Relaxed structures: BN

In BN, one B atom in 18 was replaced by Si, Zn or Ge. All runs used one cell of 36 atoms, in which the atoms and the lattice relaxed.

Si substituting for B in BN (P63mc), 1 in 18, spin-polarized, relaxed in PBEsol (Quantum ESPRESSO):
{"group": "R3m", "cell": {"a": 7.693, "c": 12.78}, "sites": [["B", "3a", 0, 0, 0.4445], ["B", "3a", 0, 0, 0.7764], ["B", "9b", 0.1072, 0.5536, 0.9464], ["B", "9b", 0.1076, 0.5538, 0.6073], ["B", "9b", 0.1111, 0.5555, 0.2773], ["B", "18c", 0.0028, 0.3334, 0.4436], ["N", "3a", 0, 0, 0.3199], ["N", "3a", 0, 0, 0.6531], ["N", "3a", 0, 0, 0.9767], ["N", "9b", 0.0942, 0.5471, 0.8246], ["N", "9b", 0.1098, 0.5549, 0.4857], ["N", "9b", 0.1107, 0.5553, 0.1536], ["N", "18c", 0.0007, 0.3338, 0.654], ["Si", "3a", 0, 0, 0.1092]]}

Zn substituting for B in BN (P63mc), 1 in 18, spin-polarized, relaxed in PBEsol (Quantum ESPRESSO):
{"group": "R3m", "cell": {"a": 7.728, "c": 12.825}, "sites": [["B", "3a", 0, 0, 0.4443], ["B", "3a", 0, 0, 0.7766], ["B", "9b", 0.1042, 0.5521, 0.9461], ["B", "9b", 0.1102, 0.5551, 0.2785], ["B", "9b", 0.1111, 0.2222, 0.9404], ["B", "18c", 0.0004, 0.3314, 0.4447], ["N", "3a", 0, 0, 0.319], ["N", "3a", 0, 0, 0.6526], ["N", "3a", 0, 0, 0.9671], ["N", "9b", 0.0776, 0.5388, 0.8275], ["N", "9b", 0.1075, 0.5538, 0.484], ["N", "9b", 0.1105, 0.5553, 0.1532], ["N", "18c", 0.0019, 0.335, 0.6541], ["Zn", "3a", 0, 0, 0.1084]]}

Ge substituting for B in BN (P63mc), 1 in 18, relaxed in PBEsol (Quantum ESPRESSO):
{"group": "R3m", "cell": {"a": 7.731, "c": 12.869}, "sites": [["B", "3a", 0, 0, 0.4446], ["B", "3a", 0, 0, 0.7765], ["B", "9b", 0.1049, 0.5524, 0.9477], ["B", "9b", 0.1073, 0.5537, 0.6057], ["B", "9b", 0.111, 0.5555, 0.278], ["B", "18c", 0.0017, 0.3375, 0.1112], ["Ge", "3a", 0, 0, 0.1068], ["N", "3a", 0, 0, 0.32], ["N", "3a", 0, 0, 0.6528], ["N", "3a", 0, 0, 0.9652], ["N", "9b", 0.0838, 0.5419, 0.8278], ["N", "9b", 0.1077, 0.5538, 0.4842], ["N", "9b", 0.11, 0.555, 0.1535], ["N", "18c", 0.0017, 0.335, 0.6544]]}
